Relaxed structures: In4Al2P3Sb3

A uniaxial stress strained In4Al2P3Sb3 along [100]. Positive strain is tensile. Indices refer to the conventional cell of the ordered crystal (Cm). The atoms and the rest of the lattice relaxed, so that the only stress is the imposed one.

In4Al2P3Sb3 (Cm), +1.2% uniaxial strain along [100], relaxed in r2SCAN (VASP):
{"group": "Cm", "cell": {"a": 16.041, "b": 4.271, "c": 10.293, "beta": 105.99}, "sites": [["Al", "2a", 0.0565, 0, 0.6039], ["Al", "2a", 0.2733, 0.5, 0.5435], ["In", "2a", 0.1135, 0, 0.2534], ["In", "2a", 0.2133, 0.5, 0.9253], ["In", "2a", 0.3877, 0, 0.3041], ["In", "2a", 0.4591, 0, 0.8689], ["P", "2a", 0.0711, 0.5, 0.7303], ["P", "2a", 0.1854, 0, 0.5067], ["P", "2a", 0.4034, 0.5, 0.4549], ["Sb", "2a", 0.0088, 0.5, 0.1556], ["Sb", "2a", 0.2308, 0, 0.1007], ["Sb", "2a", 0.3473, 0.5, 0.8026]]}

In4Al2P3Sb3 (Cm), +1.2% uniaxial strain along [100], relaxed in PBE (VASP):
{"group": "Cm", "cell": {"a": 16.179, "b": 4.311, "c": 10.39, "beta": 105.95}, "sites": [["Al", "2a", 0.0564, 0, 0.6037], ["Al", "2a", 0.2732, 0.5, 0.5434], ["In", "2a", 0.1135, 0, 0.2544], ["In", "2a", 0.2128, 0.5, 0.9254], ["In", "2a", 0.388, 0, 0.3048], ["In", "2a", 0.4591, 0, 0.8677], ["P", "2a", 0.0713, 0.5, 0.7294], ["P", "2a", 0.1855, 0, 0.5073], ["P", "2a", 0.4034, 0.5, 0.4554], ["Sb", "2a", 0.0089, 0.5, 0.155], ["Sb", "2a", 0.2308, 0, 0.1012], ["Sb", "2a", 0.347, 0.5, 0.8022]]}

In4Al2P3Sb3 (Cm), +2.4% uniaxial strain along [100], relaxed in r2SCAN (VASP):
{"group": "Cm", "cell": {"a": 16.231, "b": 4.263, "c": 10.249, "beta": 106.01}, "sites": [["Al", "2a", 0.0563, 0, 0.6036], ["Al", "2a", 0.2732, 0.5, 0.5433], ["In", "2a", 0.1137, 0, 0.2525], ["In", "2a", 0.2131, 0.5, 0.9246], ["In", "2a", 0.388, 0, 0.3036], ["In", "2a", 0.4587, 0, 0.8682], ["P", "2a", 0.071, 0.5, 0.7309], ["P", "2a", 0.1853, 0, 0.507], ["P", "2a", 0.4034, 0.5, 0.4554], ["Sb", "2a", 0.0089, 0.5, 0.1559], ["Sb", "2a", 0.2313, 0, 0.1018], ["Sb", "2a", 0.3471, 0.5, 0.8032]]}

In4Al2P3Sb3 (Cm), +2.4% uniaxial strain along [100], relaxed in PBE (VASP):
{"group": "Cm", "cell": {"a": 16.371, "b": 4.302, "c": 10.346, "beta": 105.97}, "sites": [["Al", "2a", 0.0562, 0, 0.6033], ["Al", "2a", 0.2731, 0.5, 0.5432], ["In", "2a", 0.1137, 0, 0.2536], ["In", "2a", 0.2127, 0.5, 0.9247], ["In", "2a", 0.3883, 0, 0.3043], ["In", "2a", 0.4587, 0, 0.867], ["P", "2a", 0.0712, 0.5, 0.73], ["P", "2a", 0.1854, 0, 0.5077], ["P", "2a", 0.4035, 0.5, 0.4559], ["Sb", "2a", 0.0091, 0.5, 0.1554], ["Sb", "2a", 0.2314, 0, 0.1023], ["Sb", "2a", 0.3468, 0.5, 0.8028]]}

In4Al2P3Sb3 (Cm), +3.6% uniaxial strain along [100], relaxed in r2SCAN (VASP):
{"group": "Cm", "cell": {"a": 16.422, "b": 4.256, "c": 10.204, "beta": 106.05}, "sites": [["Al", "2a", 0.056, 0, 0.6032], ["Al", "2a", 0.273, 0.5, 0.5431], ["In", "2a", 0.114, 0, 0.2518], ["In", "2a", 0.2129, 0.5, 0.9238], ["In", "2a", 0.3882, 0, 0.303], ["In", "2a", 0.4583, 0, 0.8675], ["P", "2a", 0.0708, 0.5, 0.7313], ["P", "2a", 0.1853, 0, 0.5075], ["P", "2a", 0.4034, 0.5, 0.4559], ["Sb", "2a", 0.0092, 0.5, 0.1564], ["Sb", "2a", 0.2318, 0, 0.1026], ["Sb", "2a", 0.347, 0.5, 0.8039]]}

In4Al2P3Sb3 (Cm), +3.6% uniaxial strain along [100], relaxed in PBE (VASP):
{"group": "Cm", "cell": {"a": 16.563, "b": 4.294, "c": 10.304, "beta": 106.03}, "sites": [["Al", "2a", 0.0559, 0, 0.6029], ["Al", "2a", 0.2729, 0.5, 0.543], ["In", "2a", 0.114, 0, 0.2528], ["In", "2a", 0.2125, 0.5, 0.9238], ["In", "2a", 0.3886, 0, 0.3038], ["In", "2a", 0.4584, 0, 0.8664], ["P", "2a", 0.071, 0.5, 0.7305], ["P", "2a", 0.1854, 0, 0.5081], ["P", "2a", 0.4035, 0.5, 0.4564], ["Sb", "2a", 0.0093, 0.5, 0.1558], ["Sb", "2a", 0.2318, 0, 0.1031], ["Sb", "2a", 0.3467, 0.5, 0.8034]]}

In4Al2P3Sb3 (Cm), +3.6% uniaxial strain along [100], other dimensions held, relaxed in r2SCAN (VASP):
{"group": "Cm", "cell": {"a": 16.422, "b": 4.282, "c": 10.365, "beta": 106.54}, "sites": [["Al", "2a", 0.056, 0, 0.6041], ["Al", "2a", 0.273, 0.5, 0.5434], ["In", "2a", 0.1141, 0, 0.2512], ["In", "2a", 0.2139, 0.5, 0.9249], ["In", "2a", 0.3886, 0, 0.3035], ["In", "2a", 0.4585, 0, 0.8683], ["P", "2a", 0.0709, 0.5, 0.7323], ["P", "2a", 0.1847, 0, 0.5058], ["P", "2a", 0.4033, 0.5, 0.4554], ["Sb", "2a", 0.0089, 0.5, 0.1562], ["Sb", "2a", 0.2314, 0, 0.102], ["Sb", "2a", 0.3468, 0.5, 0.803]]}

In4Al2P3Sb3 (Cm), +3.6% uniaxial strain along [100], other dimensions held, relaxed in PBE (VASP):
{"group": "Cm", "cell": {"a": 16.563, "b": 4.32, "c": 10.465, "beta": 106.49}, "sites": [["Al", "2a", 0.0559, 0, 0.6038], ["Al", "2a", 0.2729, 0.5, 0.5434], ["In", "2a", 0.1142, 0, 0.2522], ["In", "2a", 0.2134, 0.5, 0.9249], ["In", "2a", 0.3889, 0, 0.3043], ["In", "2a", 0.4585, 0, 0.8671], ["P", "2a", 0.071, 0.5, 0.7314], ["P", "2a", 0.1848, 0, 0.5063], ["P", "2a", 0.4034, 0.5, 0.4559], ["Sb", "2a", 0.009, 0.5, 0.1556], ["Sb", "2a", 0.2315, 0, 0.1025], ["Sb", "2a", 0.3465, 0.5, 0.8025]]}
